InBiSnS (R3m)

InBiSnS was built from InSbSnS (R3m) by replacing Sb by Bi.

r2SCAN: meta-GGA DFT (VASP), gave the structure
PBEsol: plane-wave DFT (Quantum ESPRESSO), relaxed for itself
PET-OMat-S: machine-learned potential, relaxed for itself

Computing times, on virtual CPUs of a shared Intel Xeon server
Method | k-points | One run
r2SCAN (VASP) | 10×10×10 | not given
r2SCAN (GPAW) | 10×10×10 | 4.4 min on 8 CPUs
PBEsol (Quantum ESPRESSO) | 10×10×10 | not given
OFR2 (VASP) | 10×10×10 | not given
HSE06 (VASP) | 10×10×10 | not given
PET-OMat-S | n/a | under 1 s on 1 CPU
One run is the wall time to compute the 4-atom cell from scratch, at fixed geometry with those k-points, plus any analysis of its bands, orbitals and charges, which differs between methods. HSE06 (VASP) takes its exact exchange from every second k-point along each axis.

The formation energy's elemental references include the S8 molecule.

The crystal is trigonal, R3m (No. 160, hexagonal axes), with a = 4.862 Å, c = 19.001 Å. Its sites are S 3a (0, 0, 0.1371); In 3a (0, 0, 0.0023); Sn 3a (0, 0, 0.4663); Bi 3a (0, 0, 0.6240).

Property | Method and value
Formation energy (eV/atom) | r2SCAN gives −0.194, PBEsol gives −0.144, PET-OMat-S gives −0.133
Volume per atom (Å³) | r2SCAN gives 32.42, PBEsol gives 31.24, PET-OMat-S gives 33.57
Bulk modulus (GPa) | PET-OMat-S gives 24

It has no band gap in r2SCAN.

At 0 K, PET-OMat-S finds a vibration that is very soft or unstable.